Crystal record: HfZrTi2Si2 (Cm)

HfZrTi2Si2 was built from HfZrTa2Si2 (Cm; itself made from Ta2Si by substitution) by replacing Ta by Ti.

We optimised the atoms and lattice with plane-wave r2SCAN, keeping the symmetry. For comparison we relaxed it with the hybrid HSE06.

Computing times, on virtual CPUs of a shared AMD EPYC server
Method | k-points | One run
r2SCAN | 9×9×8 | 2 min on 1 CPU
r2SCAN+SOC | 9×9×8 | 88 s on 16 CPUs
HSE03 | 7×7×7 | 82 s on 4 CPUs
HSE06 | 7×7×7 | 93 s on 4 CPUs
One run is the wall time to compute the 6-atom cell from scratch, at fixed geometry with those k-points, plus any analysis of its bands, orbitals and charges, which differs between methods.

The plasma energy is the unscreened one, from the bands' slopes on the Fermi surface, which was sampled on a fine grid of its own, and not on the k-mesh. It is not the plasmon's energy, which is shifted by transitions between bands. Among metals that have been measured, Drude fits to optical data mostly come within 10% of such values for simple and noble metals. They are up to about 40% lower for transition metals and their compounds, and lower still for strongly correlated ones. The mean over directions is a root mean square. Spin-orbit coupling can matter with Hf: in tests on metals with 5d elements, it lowered the plasma energy by 5% typically and 17% at most. The resistivity is only the part that phonons cause in a perfect, ordered crystal, by the Boltzmann equation with harmonic phonons and no thermal expansion. In tests, half of 74 compounds measured 1.1 to 2 times r2SCAN's value, or 1.2 to 2.1 times PBEsol's, in part from their defects. A quarter measured more, carbides often several times as much, and a few about a third less than was computed. Spin-orbit coupling is left out, and can matter with Hf: in tests with Ta, W, Re, Ir and Pt, leaving it out put the resistivity 4 to 36% low. The mean over directions is the inverse of the mean conductivity, and is near a polycrystal's value. HSE06 tends to make a metal's bands too wide and its moments too large, so a GGA is often nearer to measurement.

The crystal is monoclinic (Cm). Its primitive cell in extended XYZ format, in Å:
6
Lattice="4.5005 -2.5439 0.0075 4.5005 2.5439 0.0075 -4.493 0 4.5186" pbc="T T T"
Si 0.033 1.272 4.503
Si 0.033 -1.272 4.503
Zr -0.876 0 2.26
Hf 2.252 0 0.88
Ti 2.258 0 3.706
Ti 5.33 0 2.267

Property | r2SCAN | HSE06
Formation energy (eV/atom) | −0.727 | −0.748
Volume per atom (Å³) | 17.27 | 17.19
Resistivity from phonons at 300 K (mean over directions), in μΩ cm | 27.5 | n/a
Drude plasma energy (mean over directions), in eV | 3.10 | n/a

It has no band gap in r2SCAN. It has none in HSE03 or HSE06 either.

At 0 K, r2SCAN finds no imaginary vibration in a supercell of 48 atoms.